Relaxed structures: CsRbK2I4

Hydrostatic pressure was applied to CsRbK2I4. The atoms and the lattice relaxed at each pressure.

CsRbK2I4 (P2/m), relaxed in LDA (VASP):
{"group": "P2/m", "cell": {"a": 8.64, "b": 4.98, "c": 8.685, "beta": 109.31}, "sites": [["Cs", "1a", 0, 0, 0], ["I", "2m", 0.251, 0, 0.733], ["I", "2n", 0.2643, 0.5, 0.2725], ["K", "1f", 0, 0.5, 0.5], ["K", "1g", 0.5, 0, 0.5], ["Rb", "1e", 0.5, 0.5, 0]]}

CsRbK2I4 (P2/m), relaxed in r2SCAN+D3(BJ)-ATM (our DFT code):
{"group": "P2/m", "cell": {"a": 8.903, "b": 5.13, "c": 8.967, "beta": 109.26}, "sites": [["Cs", "1a", 0, 0, 0], ["I", "2m", 0.251, 0, 0.7335], ["I", "2n", 0.264, 0.5, 0.272], ["K", "1f", 0, 0.5, 0.5], ["K", "1g", 0.5, 0, 0.5], ["Rb", "1e", 0.5, 0.5, 0]]}

CsRbK2I4 (P2/m), at 1 GPa, relaxed in r2SCAN (our DFT code):
{"group": "P2/m", "cell": {"a": 8.753, "b": 5.04, "c": 8.838, "beta": 109.18}, "sites": [["Cs", "1a", 0, 0, 0], ["I", "2m", 0.251, 0, 0.7329], ["I", "2n", 0.2644, 0.5, 0.2727], ["K", "1f", 0, 0.5, 0.5], ["K", "1g", 0.5, 0, 0.5], ["Rb", "1e", 0.5, 0.5, 0]]}

CsRbK2I4 (P2/m), at 1 GPa, relaxed in PBEsol (our DFT code):
{"group": "P2/m", "cell": {"a": 8.633, "b": 4.974, "c": 8.696, "beta": 109.25}, "sites": [["Cs", "1a", 0, 0, 0], ["I", "2m", 0.2509, 0, 0.7335], ["I", "2n", 0.2637, 0.5, 0.2718], ["K", "1f", 0, 0.5, 0.5], ["K", "1g", 0.5, 0, 0.5], ["Rb", "1e", 0.5, 0.5, 0]]}

CsRbK2I4 (P2/m), at 1 GPa, relaxed in LDA (VASP):
{"group": "P2/m", "cell": {"a": 8.464, "b": 4.871, "c": 8.544, "beta": 109.16}, "sites": [["Cs", "1a", 0, 0, 0], ["I", "2m", 0.251, 0, 0.7322], ["I", "2n", 0.2648, 0.5, 0.2735], ["K", "1f", 0, 0.5, 0.5], ["K", "1g", 0.5, 0, 0.5], ["Rb", "1e", 0.5, 0.5, 0]]}

CsRbK2I4 (P2/m), at 2 GPa, relaxed in r2SCAN (our DFT code):
{"group": "P2/m", "cell": {"a": 8.579, "b": 4.931, "c": 8.713, "beta": 108.99}, "sites": [["Cs", "1a", 0, 0, 0], ["I", "2m", 0.251, 0, 0.7323], ["I", "2n", 0.2649, 0.5, 0.2735], ["K", "1f", 0, 0.5, 0.5], ["K", "1g", 0.5, 0, 0.5], ["Rb", "1e", 0.5, 0.5, 0]]}

CsRbK2I4 (P2/m), at 2 GPa, relaxed in PBEsol (our DFT code):
{"group": "P2/m", "cell": {"a": 8.462, "b": 4.867, "c": 8.575, "beta": 109.06}, "sites": [["Cs", "1a", 0, 0, 0], ["I", "2m", 0.2509, 0, 0.7328], ["I", "2n", 0.2642, 0.5, 0.2727], ["K", "1f", 0, 0.5, 0.5], ["K", "1g", 0.5, 0, 0.5], ["Rb", "1e", 0.5, 0.5, 0]]}

CsRbK2I4 (P2/m), at 2 GPa, relaxed in LDA (VASP):
{"group": "P2/m", "cell": {"a": 8.32, "b": 4.775, "c": 8.458, "beta": 108.91}, "sites": [["Cs", "1a", 0, 0, 0], ["I", "2m", 0.251, 0, 0.7317], ["I", "2n", 0.2652, 0.5, 0.2742], ["K", "1f", 0, 0.5, 0.5], ["K", "1g", 0.5, 0, 0.5], ["Rb", "1e", 0.5, 0.5, 0]]}

CsRbK2I4 (P2/m), at 4 GPa, relaxed in r2SCAN (our DFT code):
{"group": "P2/m", "cell": {"a": 8.306, "b": 4.727, "c": 8.603, "beta": 108.22}, "sites": [["Cs", "1a", 0, 0, 0], ["I", "2m", 0.2511, 0, 0.7318], ["I", "2n", 0.2653, 0.5, 0.2742], ["K", "1f", 0, 0.5, 0.5], ["K", "1g", 0.5, 0, 0.5], ["Rb", "1e", 0.5, 0.5, 0]]}

CsRbK2I4 (P2/m), at 4 GPa, relaxed in PBEsol (our DFT code):
{"group": "P2/m", "cell": {"a": 8.184, "b": 4.635, "c": 8.516, "beta": 107.95}, "sites": [["Cs", "1a", 0, 0, 0], ["I", "2m", 0.2511, 0, 0.7323], ["I", "2n", 0.2647, 0.5, 0.2733], ["K", "1f", 0, 0.5, 0.5], ["K", "1g", 0.5, 0, 0.5], ["Rb", "1e", 0.5, 0.5, 0]]}

CsRbK2I4 (P2/m), at 4 GPa, relaxed in LDA (VASP):
{"group": "P2/m", "cell": {"a": 8.144, "b": 4.504, "c": 8.429, "beta": 107.15}, "sites": [["Cs", "1a", 0, 0, 0], ["I", "2m", 0.2512, 0, 0.7315], ["I", "2n", 0.2651, 0.5, 0.2742], ["K", "1f", 0, 0.5, 0.5], ["K", "1g", 0.5, 0, 0.5], ["Rb", "1e", 0.5, 0.5, 0]]}

CsRbK2I4 (P2/m), at 4 GPa, relaxed in r2SCAN+D3(BJ)-ATM (our DFT code):
{"group": "P2/m", "cell": {"a": 8.272, "b": 4.669, "c": 8.596, "beta": 107.84}, "sites": [["Cs", "1a", 0, 0, 0], ["I", "2m", 0.2511, 0, 0.7317], ["I", "2n", 0.2652, 0.5, 0.2742], ["K", "1f", 0, 0.5, 0.5], ["K", "1g", 0.5, 0, 0.5], ["Rb", "1e", 0.5, 0.5, 0]]}
